Relaxed structures: CoPtSi2

The amount of In in CoPtSi2 was varied, by putting it in place of one Si atom (next to 4 Co, 2 Pt and 2 Si) in cells of 32, 16 and 8 atoms. In each cell the atoms and the lattice relaxed.

In substituting for Si (next to 4 Co, 2 Pt and 2 Si) in CoPtSi2 (Pmc21), 6.25% In, relaxed in PBE:
32
Lattice="0 6.0487 5.4047 0 -6.0242 5.3773 6.7573 -0.0122 -5.391" pbc="T T T"
Si 5.052 1.199 -0.965
Co 5.022 -2.74 -0.045
Pt 3.348 -0.384 0
Co 4.94 3.268 0.059
Si 3.392 -4.011 0.952
Si 3.365 2.025 0.966
Si 5.056 -1.204 1.691
Si 1.674 -1.183 1.753
Si 5.083 4.853 1.767
Co 4.864 -3.367 2.582
Co 1.893 2.669 2.596
Pt 3.351 -5.685 2.685
Co 1.747 -3.267 2.679
Pt 0 0.408 2.698
Pt 3.406 0.351 2.699
Co 5.01 2.77 2.693
Si 0 -2.168 3.722
Si 3.387 -2.065 3.68
In 0 3.843 3.734
Si 3.37 3.972 3.694
Si 1.676 -4.809 4.396
Si 1.706 1.212 4.426
Si 5.081 1.228 4.41
Co 1.735 -2.728 5.346
Pt 0 -0.363 5.351
Pt 3.409 -0.371 5.391
Co 1.818 3.28 5.45
Pt 0 5.838 5.45
Si 0 -3.824 6.427
Si 0 2.235 6.419
Si 1.701 -1.191 7.082
Pt 0 0.454 8.029

In substituting for Si (next to 4 Co, 2 Pt and 2 Si) in CoPtSi2 (Pmc21), 6.25% In, relaxed in r2SCAN:
32
Lattice="0 5.9978 5.3504 0 -5.9735 5.3233 6.7343 -0.0122 -5.3368" pbc="T T T"
Si 5.033 1.188 -0.953
Co 5.01 -2.724 -0.039
Pt 3.337 -0.381 -0.001
Co 4.93 3.233 0.058
Si 3.382 -3.97 0.938
Si 3.352 2.016 0.951
Si 1.67 -1.172 1.736
Si 5.038 -1.194 1.68
Si 5.064 4.813 1.75
Co 4.85 -3.33 2.562
Co 1.884 2.655 2.576
Pt 3.34 -5.633 2.657
Co 1.734 -3.231 2.656
Pt 0 0.404 2.674
Pt 3.394 0.353 2.67
Co 5.001 2.755 2.669
Si 3.372 -2.047 3.635
Si 3.362 3.939 3.649
Si 0 -2.136 3.672
In 0 3.806 3.695
Si 1.669 -4.769 4.356
Si 1.701 1.2 4.384
Si 5.066 1.217 4.369
Co 1.724 -2.712 5.298
Pt 0 -0.359 5.303
Pt 3.397 -0.369 5.336
Co 1.804 3.245 5.395
Pt 0 5.783 5.395
Si 0 2.2 6.341
Si 0 -3.8 6.352
Si 1.696 -1.182 7.017
Pt 0 0.447 7.954

In substituting for Si (next to 4 Co, 2 Pt and 2 Si) in CoPtSi2 (Pmc21), 12.5% In, relaxed in PBE:
16
Lattice="-3.3958 0.0077 5.4317 3.3958 0.0077 5.4317 -3.3958 6.0781 0.0085" pbc="T T T"
Si -1.721 4.868 1.734
Co -1.955 2.703 2.62
Pt 0 0.389 2.754
In 0 3.838 3.755
Si -3.396 4.025 3.752
Si -1.758 1.236 4.43
Si 1.758 1.236 4.43
Pt -3.396 5.779 5.423
Co -4.923 3.305 5.462
Co -1.869 3.305 5.462
Pt 0 5.839 5.501
Si 0 2.138 6.325
Si -3.396 2.136 6.584
Si -1.674 4.876 7.166
Pt 0 0.357 8.093
Co -1.44 2.711 8.052

In substituting for Si (next to 4 Co, 2 Pt and 2 Si) in CoPtSi2 (Pmc21), 12.5% In, relaxed in r2SCAN:
16
Lattice="-3.376 0.0088 5.3789 3.376 0.0088 5.3789 -3.376 6.0342 0.0097" pbc="T T T"
Si -1.711 4.833 1.724
Co -1.942 2.693 2.6
Pt 0 0.389 2.724
In 0 3.811 3.718
Si -3.376 4.001 3.707
Si -1.743 1.228 4.391
Si 1.743 1.228 4.391
Co -4.903 3.276 5.41
Co -1.849 3.276 5.41
Pt -3.376 5.732 5.373
Pt 0 5.796 5.445
Si 0 2.121 6.266
Si -3.376 2.117 6.504
Si -1.665 4.842 7.102
Pt 0 0.361 8.017
Co -1.434 2.702 7.979

In substituting for Si (next to 4 Co, 2 Pt and 2 Si) in CoPtSi2 (Pmc21), 25% In, relaxed in PBE:
8
Lattice="-3.4481 0 0 0 -0.0343 -5.5472 0 -6.1394 -0.0382" pbc="T T T"
Co -1.724 -2.898 -5.458
Pt 0 -0.225 -5.49
Si 0 -4.028 -4.53
Si -1.724 -1.221 -3.834
Co -1.724 -3.521 -2.986
Pt 0 -5.756 -2.81
In 0 -2.185 -1.71
Si -1.724 -4.895 -1.072

In substituting for Si (next to 4 Co, 2 Pt and 2 Si) in CoPtSi2 (Pmc21), 25% In, relaxed in r2SCAN:
8
Lattice="-3.4152 0 0 0 -0.036 -5.4931 0 -6.1106 -0.0398" pbc="T T T"
Co -1.708 -2.898 -5.412
Pt 0 -0.232 -5.435
Si 0 -4.017 -4.491
Si -1.708 -1.225 -3.795
Co -1.708 -3.49 -2.952
Pt 0 -5.726 -2.783
In 0 -2.165 -1.695
Si -1.708 -4.87 -1.061
